Relaxed structures: ZrB2

Superlattices of ZrB2 and AlB2 were built with (11-20) interfaces. Each has n planes of Zr and then n of Al, and n was varied. Each stands free: its atoms and lattice relaxed, so the two kinds of layer share one in-plane lattice. The two pure crystals are given unstrained, in the same structure.

ZrB2 (P6/mmm), relaxed in r2SCAN+D3(BJ)-ATM (our DFT code):
{"group": "P6/mmm", "cell": {"a": 3.16, "c": 3.54}, "sites": [["B", "2d", "1/3", "2/3", 0.5], ["Zr", "1a", 0, 0, 0]]}

ZrAlB4 (Pmmm), 1 + 1 superlattice, relaxed in r2SCAN (our DFT code):
{"group": "Pmmm", "cell": {"a": 3.104, "b": 3.422, "c": 5.312}, "sites": [["Al", "1a", 0, 0, 0], ["B", "2r", 0, 0.5, 0.3256], ["B", "2t", 0.5, 0.5, 0.1616], ["Zr", "1d", 0.5, 0, 0.5]]}

ZrAlB4 (Pmmm), 1 + 1 superlattice, relaxed in PBEsol (our DFT code):
{"group": "Pmmm", "cell": {"a": 3.096, "b": 3.39, "c": 5.302}, "sites": [["Al", "1a", 0, 0, 0], ["B", "2r", 0, 0.5, 0.3263], ["B", "2t", 0.5, 0.5, 0.162], ["Zr", "1d", 0.5, 0, 0.5]]}

ZrAlB4 (Pmmm), 1 + 1 superlattice, relaxed in optB86b-vdW (VASP):
{"group": "Pmmm", "cell": {"a": 3.108, "b": 3.418, "c": 5.317}, "sites": [["Al", "1a", 0, 0, 0], ["B", "2r", 0, 0.5, 0.3259], ["B", "2t", 0.5, 0.5, 0.1617], ["Zr", "1d", 0.5, 0, 0.5]]}

ZrAlB4 (Pmmm), 1 + 1 superlattice, relaxed in MS-PBEl (VASP):
{"group": "Pmmm", "cell": {"a": 3.106, "b": 3.449, "c": 5.306}, "sites": [["Al", "1a", 0, 0, 0], ["B", "2r", 0, 0.5, 0.3267], ["B", "2t", 0.5, 0.5, 0.162], ["Zr", "1d", 0.5, 0, 0.5]]}

ZrAlB4 (Pmmm), 1 + 1 superlattice, relaxed in r2SCAN+D3(BJ)-ATM (our DFT code):
{"group": "Pmmm", "cell": {"a": 3.096, "b": 3.409, "c": 5.3}, "sites": [["Al", "1a", 0, 0, 0], ["B", "2r", 0, 0.5, 0.3255], ["B", "2t", 0.5, 0.5, 0.1615], ["Zr", "1d", 0.5, 0, 0.5]]}

ZrAlB4 (Pmmm), 1 + 1 superlattice, relaxed in HSE06 (our DFT code):
{"group": "Pmmm", "cell": {"a": 3.099, "b": 3.402, "c": 5.299}, "sites": [["Al", "1a", 0, 0, 0], ["B", "2r", 0, 0.5, 0.3266], ["B", "2t", 0.5, 0.5, 0.1622], ["Zr", "1d", 0.5, 0, 0.5]]}

ZrAlB4 (Pmmm), 1 + 1 superlattice, relaxed in HISS (our DFT code):
{"group": "Pmmm", "cell": {"a": 3.09, "b": 3.395, "c": 5.281}, "sites": [["Al", "1a", 0, 0, 0], ["B", "2r", 0, 0.5, 0.3264], ["B", "2t", 0.5, 0.5, 0.1622], ["Zr", "1d", 0.5, 0, 0.5]]}

ZrAlB4 (Pmma), 2 + 2 superlattice, relaxed in PBEsol (our DFT code):
{"group": "Pmma", "cell": {"a": 5.37, "b": 3.396, "c": 6.113}, "sites": [["Al", "2e", 0.25, 0, 0.373], ["B", "4j", 0.0837, 0.5, 0.6193], ["B", "4j", 0.0842, 0.5, 0.1303], ["Zr", "2e", 0.25, 0, 0.8689]]}

ZrAlB4 (Pmma), 2 + 2 superlattice, relaxed in r2SCAN+D3(BJ)-ATM (our DFT code):
{"group": "Pmma", "cell": {"a": 5.37, "b": 3.414, "c": 6.111}, "sites": [["Al", "2e", 0.25, 0, 0.3735], ["B", "4j", 0.0834, 0.5, 0.6189], ["B", "4j", 0.0845, 0.5, 0.131], ["Zr", "2e", 0.25, 0, 0.8686]]}

ZrAlB4 (Pmma), 2 + 2 superlattice, relaxed in HSE06 (our DFT code):
{"group": "Pmma", "cell": {"a": 5.373, "b": 3.409, "c": 6.109}, "sites": [["Al", "2e", 0.25, 0, 0.3734], ["B", "4j", 0.0838, 0.5, 0.6193], ["B", "4j", 0.084, 0.5, 0.1305], ["Zr", "2e", 0.25, 0, 0.8686]]}

ZrAlB4 (Pmma), 2 + 2 superlattice, relaxed in HISS (our DFT code):
{"group": "Pmma", "cell": {"a": 5.357, "b": 3.402, "c": 6.088}, "sites": [["Al", "2e", 0.25, 0, 0.3735], ["B", "4j", 0.0839, 0.5, 0.6192], ["B", "4j", 0.084, 0.5, 0.1306], ["Zr", "2e", 0.25, 0, 0.8688]]}

AlB2 (P6/mmm), relaxed in MS-PBEl (VASP):
{"group": "P6/mmm", "cell": {"a": 3.004, "c": 3.333}, "sites": [["Al", "1a", 0, 0, 0], ["B", "2d", "1/3", "2/3", 0.5]]}
